Orthorhombic VMnB from first principles

VMnB was built from NbMnB (Fmmm; itself made from W2B by substitution) by replacing Nb by V.

Method
PBEsol: plane-wave DFT, gave the structure
PET-OMat-S: machine-learned potential, relaxed for itself
r2SCAN: meta-GGA DFT, at the PBEsol geometry

Computing times, on virtual CPUs of a shared Intel Xeon (Granite Rapids) server
Method | k-points | One run
PBEsol | 10×10×10 | 2.3 min on 2 CPUs
r2SCAN | 10×10×10 | 3.4 min on 2 CPUs
PET-OMat-S | n/a | under 1 s on 1 CPU
One run is the wall time to compute the 6-atom cell from scratch, at fixed geometry with those k-points, plus any analysis of its bands, orbitals and charges, which differs between methods.

A machine-learned potential finds that this structure, once disturbed, distorts and gains at least 6 meV per atom. The density of states is a broadened average over interpolated bands, and can be 20% or more from the value at the Fermi level itself. The formation energy's elemental references include antiferromagnetic fcc Mn. The spins were started parallel, and another order may lie lower.

Structure
{"space_group": "Fmmm (No. 69)", "abc_angstrom": [4.287, 7.116, 7.343], "angles": [90, 90, 90], "sites": [["B", "8f", 0.25, 0.25, 0.25], ["Mn", "8i", 0, 0, 0.3316], ["V", "8h", 0, 0.1645, 0]]}

Stability
At 0 K, PET-OMat-S finds it unstable, with imaginary vibration at the zone centre (down to 187i cm⁻¹).

Properties
Property | Method and value
Formation energy (eV/atom) | PBEsol gives −0.535, PET-OMat-S gives −0.479
Spin moment per atom (μB) | PBEsol gives 0.13, r2SCAN gives 0.37
Volume per atom (Å³) | PBEsol gives 9.33, PET-OMat-S gives 9.56
Density of states at E_F (states/eV per atom) | PBEsol gives 0.93, r2SCAN gives 0.72

It has no band gap in PBEsol, and the states at the Fermi level are mainly Mn d and V d.